Relaxed structures: BaLaAgS3

In BaLaAgS3, one S atom in 18 (5-fold site) was replaced by Br, Sb or Bi. All runs used one cell of 36 atoms, in which the atoms and the lattice relaxed.

BaLaAgS3 (Cmcm), relaxed in r2SCAN+D3(BJ)-ATM:
{"group": "Cmcm", "cell": {"a": 4.241, "b": 13.71, "c": 10.732}, "sites": [["Ag", "4c", 0, 0.4724, 0.25], ["Ba", "4c", 0, 0.2524, 0.75], ["La", "4a", 0, 0, 0], ["S", "4c", 0, 0.0799, 0.25], ["S", "8f", 0, 0.3621, 0.0619]]}

Br substituting for S (5-fold site) in BaLaAgS3 (Cmcm), 1 in 18, relaxed in r2SCAN:
36
Lattice="6.3914 -6.9319 -0.1197 -6.3914 -6.9319 -0.1197 0 -0.1872 -10.8201" pbc="T T T"
La 2.13 -7.127 -10.939
Br -4.261 -9.176 -10.277
S -0.023 -8.976 -10.19
S 4.284 -8.976 -10.19
S 0 -12.91 -8.374
S -2.13 -5.978 -8.255
Ba 2.13 -10.52 -8.211
Ag 0.022 -7.421 -8.214
Ag 4.239 -7.421 -8.214
S 2.13 -5.935 -8.244
Ag -4.261 -7.298 -8.117
Ba -2.068 -10.578 -8.008
Ba -0.063 -3.646 -7.889
S -4.261 -8.954 -6.222
S 0.009 -8.938 -6.174
S 4.252 -8.938 -6.174
La -2.127 -7.035 -5.506
La 2.13 -7.041 -5.541
La -0.003 -0.104 -5.386
S -4.261 -5.141 -4.872
S -0.011 -5.125 -4.897
S 4.272 -5.125 -4.897
Ba 0.01 -10.437 -3.035
Ba 2.13 -3.533 -3.006
Ag 0.009 -6.641 -2.856
Ag 4.252 -6.641 -2.856
Ba -2.141 -3.505 -2.915
S -2.131 -8.093 -2.796
S 2.13 -8.09 -2.822
Ag -4.261 -6.637 -2.811
S 0.001 -1.161 -2.677
S 0.026 -5.032 -0.91
S 4.235 -5.032 -0.91
S -4.261 -5.073 -0.837
La -2.019 -6.825 -0.159
La 6.28 -6.825 -0.159

Br substituting for S (5-fold site) in BaLaAgS3 (Cmcm), 1 in 18, relaxed in PBEsol:
36
Lattice="6.2845 -6.8091 -0.1418 -6.2845 -6.8091 -0.1418 0 -0.221 -10.672" pbc="T T T"
La 2.095 -7.042 -10.811
Br -4.19 -9.057 -10.153
S -0.026 -8.868 -10.054
S 4.216 -8.868 -10.054
S 0.002 -12.703 -8.307
S -2.097 -5.894 -8.165
S 2.095 -5.851 -8.159
Ba 2.095 -10.355 -8.095
Ag 0.018 -7.309 -8.123
Ag 4.171 -7.309 -8.123
Ag -4.19 -7.216 -8.041
Ba -2.032 -10.412 -7.927
Ba -0.062 -3.603 -7.785
S -4.19 -8.837 -6.159
S 0.011 -8.816 -6.115
S 4.178 -8.816 -6.115
La -2.093 -6.933 -5.455
La 2.095 -6.928 -5.486
La -0.002 -0.124 -5.313
S -4.19 -5.048 -4.829
S -0.014 -5.033 -4.848
S 4.204 -5.033 -4.848
Ba 0.01 -10.268 -3.058
Ba 2.095 -3.485 -2.987
Ba -2.104 -3.459 -2.916
S -2.095 -7.965 -2.775
S 2.095 -7.961 -2.803
Ag -4.19 -6.535 -2.801
Ag 0.006 -6.536 -2.84
Ag 4.184 -6.536 -2.84
S 0 -1.156 -2.633
S -4.19 -4.962 -0.875
S 0.03 -4.928 -0.935
S 4.16 -4.928 -0.935
La -1.995 -6.704 -0.179
La 6.184 -6.704 -0.179

Br substituting for S (5-fold site) in BaLaAgS3 (Cmcm), 1 in 18, relaxed in r2SCAN+D3(BJ)-ATM:
36
Lattice="6.3659 -6.882 -0.0971 -6.3659 -6.882 -0.0971 0 -0.1518 -10.7549" pbc="T T T"
Br -4.244 -9.093 -10.212
S -0.026 -8.902 -10.128
S 4.269 -8.902 -10.128
S 0.001 -12.796 -8.277
Ba 2.122 -10.428 -8.151
S -2.123 -5.914 -8.18
S 2.122 -5.87 -8.174
Ag 0.021 -7.358 -8.147
Ag 4.223 -7.358 -8.147
Ag -4.244 -7.243 -8.054
Ba -2.06 -10.481 -7.956
Ba -0.062 -3.599 -7.859
S -4.244 -8.887 -6.159
S 0.01 -8.871 -6.114
S 4.234 -8.871 -6.114
La -2.119 -6.968 -5.45
La 2.122 -6.973 -5.486
La -0.003 -0.086 -5.353
S -4.244 -5.073 -4.82
S -0.013 -5.058 -4.848
S 4.257 -5.058 -4.848
Ba 0.01 -10.346 -2.958
Ba 2.122 -3.493 -2.962
Ba -2.132 -3.464 -2.861
S -2.124 -8.024 -2.755
S 2.122 -8.019 -2.783
Ag -4.244 -6.565 -2.767
Ag 0.008 -6.569 -2.814
Ag 4.236 -6.569 -2.814
S 0.002 -1.142 -2.658
S 0.027 -4.972 -0.861
S 4.217 -4.972 -0.861
S -4.244 -5.01 -0.788
La 2.122 -6.892 -0.097
La -2.014 -6.774 -0.134
La 6.258 -6.774 -0.134

Sb substituting for S (5-fold site) in BaLaAgS3 (Cmcm), 1 in 18, spin-polarized, relaxed in r2SCAN:
36
Lattice="6.4245 -6.9177 0.0293 -6.4245 -6.9177 0.0293 0 0.0464 -10.8477" pbc="T T T"
La 2.141 -6.781 -10.808
Sb -4.283 -9.169 -10.323
S 0.039 -8.721 -10.163
S 4.244 -8.721 -10.163
Ba 2.141 -10.371 -8.258
Ag -4.283 -7.433 -8.214
S 0.044 -12.742 -8.071
Ag -0.021 -7.271 -8.101
Ag 4.304 -7.271 -8.101
S -2.185 -5.824 -8.1
S 2.141 -5.809 -8.064
Ba -0.055 -3.54 -7.859
Ba -2.086 -10.458 -7.83
S 0 -8.764 -6.059
S 4.283 -8.764 -6.059
S -4.283 -8.748 -5.996
La 0.014 -13.77 -5.357
La -2.156 -6.852 -5.386
La 2.141 -6.939 -5.398
S -4.283 -4.988 -4.666
S 0.001 -4.993 -4.749
S 4.282 -4.993 -4.749
Ba 2.141 -3.332 -2.936
S -2.108 -7.959 -2.705
S 2.141 -7.962 -2.665
Ag -4.283 -6.526 -2.655
Ag 0.017 -6.483 -2.701
Ag 4.266 -6.483 -2.701
S -0.033 -1.042 -2.734
Ba 0.012 -10.293 -2.599
Ba -2.154 -3.376 -2.628
S -0.031 -4.991 -0.667
S 4.314 -4.991 -0.667
S -4.283 -5.02 -0.622
La -2.082 -6.881 0.001
La 6.365 -6.881 0.001

Sb substituting for S (5-fold site) in BaLaAgS3 (Cmcm), 1 in 18, spin-polarized, relaxed in PBEsol:
36
Lattice="6.3198 -6.7787 0.0113 -6.3198 -6.7787 0.0113 0 0.0179 -10.6853" pbc="T T T"
La 2.107 -6.685 -10.657
Sb 2.107 -2.257 -10.22
S 0.029 -8.6 -10
S 4.184 -8.6 -10
Ba 2.107 -10.182 -8.099
Ag -4.213 -7.294 -8.102
S 0.043 -12.509 -7.987
Ag -0.011 -7.136 -7.989
Ag 4.224 -7.136 -7.989
S -2.149 -5.731 -7.998
S 2.107 -5.694 -7.963
Ba -2.042 -10.257 -7.764
Ba -0.065 -3.479 -7.775
S 0.008 -8.625 -5.98
S 4.205 -8.625 -5.98
S -4.213 -8.62 -5.942
La 0.013 -13.521 -5.314
La 2.107 -6.793 -5.328
La -2.12 -6.742 -5.325
S -0.008 -4.884 -4.688
S 4.221 -4.884 -4.688
S -4.213 -4.883 -4.628
Ba 2.107 -3.282 -2.889
S -2.078 -7.814 -2.674
Ag 0.013 -6.362 -2.672
Ag 4.2 -6.362 -2.672
S -0.029 -1.035 -2.685
Ba 0.012 -10.099 -2.623
S 2.107 -7.811 -2.638
Ag -4.213 -6.402 -2.64
Ba -2.119 -3.32 -2.634
S -4.213 -4.896 -0.65
S -0.016 -4.86 -0.68
S 4.229 -4.86 -0.68
La -2.052 -6.739 -0.017
La 6.265 -6.739 -0.017

Sb substituting for S (5-fold site) in BaLaAgS3 (Cmcm), 1 in 18, spin-polarized, relaxed in r2SCAN+D3(BJ)-ATM:
36
Lattice="6.3967 -6.8686 0.0169 -6.3967 -6.8686 0.0169 0 0.0269 -10.7895" pbc="T T T"
La 2.132 -6.765 -10.758
Sb -4.264 -9.127 -10.293
S 0.032 -8.697 -10.114
S 4.232 -8.697 -10.114
Ba 2.132 -10.315 -8.187
Ag -4.264 -7.398 -8.183
S 0.043 -12.666 -8.052
Ag -0.017 -7.239 -8.065
Ag 4.281 -7.239 -8.065
S -2.175 -5.797 -8.069
S 2.132 -5.776 -8.035
Ba -2.071 -10.392 -7.824
Ba -0.061 -3.523 -7.841
S -4.264 -8.714 -5.976
S 0.004 -8.729 -6.023
S 4.26 -8.729 -6.023
La 0.014 -13.688 -5.354
La 2.132 -6.89 -5.377
La -2.146 -6.819 -5.371
S -0.003 -4.952 -4.741
S 4.268 -4.952 -4.741
S -4.264 -4.946 -4.676
Ba 2.132 -3.319 -2.921
S -2.101 -7.91 -2.7
S 2.132 -7.912 -2.66
Ag -4.264 -6.475 -2.659
Ag 0.017 -6.435 -2.695
Ag 4.248 -6.435 -2.695
S -0.032 -1.041 -2.717
Ba 0.012 -10.226 -2.627
Ba -2.144 -3.357 -2.644
S -0.024 -4.941 -0.667
S 4.289 -4.941 -0.667
S -4.264 -4.968 -0.634
La -2.075 -6.828 -0.011
La 6.34 -6.828 -0.011

Bi substituting for S (5-fold site) in BaLaAgS3 (Cmcm), 1 in 18, spin-polarized, relaxed in r2SCAN:
36
Lattice="6.4273 -6.929 0.0245 -6.4273 -6.929 0.0245 0 0.039 -10.8641" pbc="T T T"
La 2.142 -6.777 -10.829
Bi 2.142 -2.35 -10.397
S 0.044 -8.726 -10.19
S 4.241 -8.726 -10.19
Ba 2.142 -10.392 -8.31
Ag -4.285 -7.446 -8.233
S 0.043 -12.765 -8.091
Ag -0.026 -7.295 -8.117
Ag 4.311 -7.295 -8.117
S -2.185 -5.836 -8.116
S 2.142 -5.837 -8.07
Ba -2.088 -10.492 -7.792
Ba -0.054 -3.563 -7.817
S -0.006 -8.779 -6.066
S 4.291 -8.779 -6.066
S -4.285 -8.758 -6.003
La 0.017 -13.787 -5.372
La 2.142 -6.971 -5.411
La -2.159 -6.858 -5.397
S 0.003 -5.009 -4.768
S 4.281 -5.009 -4.768
S -4.285 -4.998 -4.67
Ba 2.142 -3.332 -3.013
S -2.11 -7.969 -2.713
S 2.142 -7.972 -2.668
Ag -4.285 -6.537 -2.657
Ag 0.018 -6.496 -2.715
Ag 4.267 -6.496 -2.715
S -0.032 -1.04 -2.737
Ba 0.013 -10.305 -2.602
Ba -2.156 -3.376 -2.627
S -0.04 -4.998 -0.687
S 4.325 -4.998 -0.687
S -4.285 -5.024 -0.627
La -2.08 -6.884 -0.002
La 6.365 -6.884 -0.002

Bi substituting for S (5-fold site) in BaLaAgS3 (Cmcm), 1 in 18, spin-polarized, relaxed in PBEsol:
36
Lattice="6.3235 -6.7874 -0.0053 -6.3235 -6.7874 -0.0053 0 -0.0079 -10.6998" pbc="T T T"
La 2.108 -6.704 -10.685
Bi 2.108 -2.364 -10.269
S 0.033 -8.623 -10.026
S 4.183 -8.623 -10.026
Ba 2.108 -10.213 -8.145
Ag -4.216 -7.318 -8.128
S 0.042 -12.543 -8.03
Ag -0.013 -7.165 -8.013
Ag 4.228 -7.165 -8.013
S -2.15 -5.756 -8.025
S 2.108 -5.726 -7.981
Ba -2.039 -10.294 -7.745
Ba -0.069 -3.507 -7.739
S -4.216 -8.638 -5.96
S 0.005 -8.648 -5.994
S 4.211 -8.648 -5.994
La 0.015 -13.545 -5.352
La 2.108 -6.827 -5.351
La -2.123 -6.758 -5.346
S -0.007 -4.907 -4.719
S 4.222 -4.907 -4.719
S -4.216 -4.899 -4.649
Ba 2.108 -3.29 -2.969
Ba 0.013 -10.114 -2.662
S -2.079 -7.827 -2.691
S 2.108 -7.825 -2.651
Ag -4.216 -6.416 -2.655
Ag 0.014 -6.38 -2.696
Ag 4.201 -6.38 -2.696
Ba -2.121 -3.327 -2.657
S -0.029 -1.039 -2.686
S -4.216 -4.9 -0.672
S -0.021 -4.868 -0.714
S 4.237 -4.868 -0.714
La -2.048 -6.738 -0.034
La 6.264 -6.738 -0.034

Bi substituting for S (5-fold site) in BaLaAgS3 (Cmcm), 1 in 18, spin-polarized, relaxed in r2SCAN+D3(BJ)-ATM:
36
Lattice="6.399 -6.8797 0.0077 -6.399 -6.8797 0.0077 0 0.0126 -10.804" pbc="T T T"
La 2.133 -6.774 -10.78
Bi 2.133 -2.357 -10.355
S 0.034 -8.712 -10.138
S 4.232 -8.712 -10.138
Ba 2.133 -10.34 -8.231
Ag -4.266 -7.414 -8.206
S 0.042 -12.693 -8.08
Ag -0.021 -7.265 -8.082
Ag 4.287 -7.265 -8.082
S -2.175 -5.813 -8.088
S 2.133 -5.805 -8.045
Ba -2.071 -10.426 -7.799
Ba -0.062 -3.546 -7.806
S -4.266 -8.728 -5.988
S 0 -8.748 -6.033
S 4.266 -8.748 -6.033
La 0.016 -13.71 -5.377
La 2.133 -6.922 -5.393
La -2.149 -6.83 -5.385
S -0.002 -4.972 -4.762
S 4.268 -4.972 -4.762
S -4.266 -4.96 -4.686
Ba 2.133 -3.325 -2.995
S -2.102 -7.922 -2.711
S 2.133 -7.926 -2.667
Ag -4.266 -6.487 -2.666
Ag 0.017 -6.451 -2.712
Ag 4.249 -6.451 -2.712
Ba -2.145 -3.36 -2.651
S -0.031 -1.043 -2.719
Ba 0.012 -10.24 -2.644
S -0.03 -4.949 -0.692
S 4.296 -4.949 -0.692
S -4.266 -4.972 -0.645
La -2.073 -6.829 -0.019
La 6.339 -6.829 -0.019
